Tetragonal NaHgCl2 from first principles

This crystal was derived from AgCuCl2 (P4/mmm; itself made from AgCl by substitution) by replacing Ag by Na, then replacing Cu by Hg.

Method
The geometry is from PBE (GPAW, 550 eV cutoff) under symmetry constraints. Values from the machine-learned potential PET-OMat-S and AM05 (VASP) follow a separate relaxation.

Computing times, on virtual CPUs of a shared server
Method | k-points | One run
PBE (GPAW) | 9×9×7 | 72 s on 2 CPUs
AM05 (VASP) | 9×9×7 | not given
LAK (VASP) | 9×9×7 | not given
PET-OMat-S | n/a | under 1 s on 1 CPU
One run is the wall time to compute the 4-atom cell from scratch, at fixed geometry with those k-points, plus any analysis of its bands, orbitals and charges, which differs between methods.

A machine-learned potential finds that this structure, once disturbed, distorts and gains at least 47 meV per atom. The density of states is a broadened average over interpolated bands, and can be 20% or more from the value at the Fermi level itself. The Fermi velocity is from interpolated bands, which at times puts it 10 to 20% too low.

Structure
The crystal is tetragonal (P4/mmm). Its primitive cell in POSCAR format:
NaHgCl2
1.0
4.2749 0 0
0 4.2749 0
0 0 5.7121
Cl Hg Na
2 1 1
Direct
0 0 0.5
0.5 0.5 0
0.5 0.5 0.5
0 0 0

Properties
Property | PBE | PET-OMat-S | AM05
Formation energy (eV/atom) | −1.057 | −1.146 | −0.967
Volume per atom (Å³) | 26.10 | 25.97 | 25.14
Bulk modulus (GPa) | n/a | 27 | n/a
Density of states at E_F (states/eV per atom) | 0.26 | n/a | 0.24
Mean Fermi velocity (10⁵ m/s) | 6.4 | n/a | 6.8

It has no band gap in PBE, and the states at the Fermi level are mainly Hg s and Cl p. Local-orbital LDA in the program SIESTA disagrees on the volume per atom, giving 22.63 Å³.

Stability
At 0 K, PET-OMat-S finds it unstable, with imaginary vibration in a supercell of 32 atoms (down to 150i cm⁻¹).